ScZrVMn (Pmmm)

The starting structure is that of HfZr (P-6m2), with half of the Zr replaced by Mn and Hf replaced by equal parts of Sc and V in one ordered arrangement.

The geometry is from PBEsol (GPAW, 550 eV cutoff) under symmetry constraints. Single-point runs followed with LDA (VASP). Values from the machine-learned potential SevenNet-l3i5 follow a separate relaxation.

Computing times, on virtual CPUs of a shared server
Method | k-points | One run
PBEsol (GPAW) | 12×9×9 | 3.3 min on 8 CPUs
LDA (VASP) | 12×9×9 | not given
SevenNet-l3i5 | n/a | under 1 s on 1 CPU
One run is the wall time to compute the 4-atom cell from scratch, at fixed geometry with those k-points, plus any analysis of its bands, orbitals and charges, which differs between methods.

The density of states is a broadened average over interpolated bands, and can be 20% or more from the value at the Fermi level itself. The formation energy's elemental references include antiferromagnetic fcc Mn. The Fermi velocity is from interpolated bands, which at times puts it 10 to 20% too low. Bulk ScZrVMn was computed with parallel spins. At its relaxed geometry under PBEsol, the lower of two antiparallel starts ends about 40 meV per magnetic atom lower, so the moment, gap and stability given are not the ground state's. The k-mesh alone can make changes of about 3% in the density of states, so its trend here is hardly resolved.

The crystal is orthorhombic (Pmmm). Its primitive cell in fractional coordinates:
a, b, c = 3.283, 4.607, 4.466 Å; α, β, γ = 90°, 90°, 90°
Sc 0 0.5 0.5833
V 0.5 0.5 0.0833
Mn 0.5 0 0.5833
Zr 0 0 0.0833

At 0 K, SevenNet-l3i5 finds no imaginary vibration in a supercell of 64 atoms. In PBEsol it is unstable against its elements.

Property | PBEsol | SevenNet-l3i5 | LDA
Formation energy (eV/atom) | 0.191 | 0.087 | n/a
Spin moment per atom (μB) | 1.02 | n/a | 0.82
Volume per atom (Å³) | 16.89 | 17.51 | n/a
Bulk modulus (GPa) | n/a | 107 | n/a
Density of states at E_F (states/eV per atom) | 1.41 | n/a | 1.76
Mean Fermi velocity (10⁵ m/s) | 2.4 | n/a | 2.3

It has no band gap in PBEsol, and the states at the Fermi level are mainly Mn d and V d.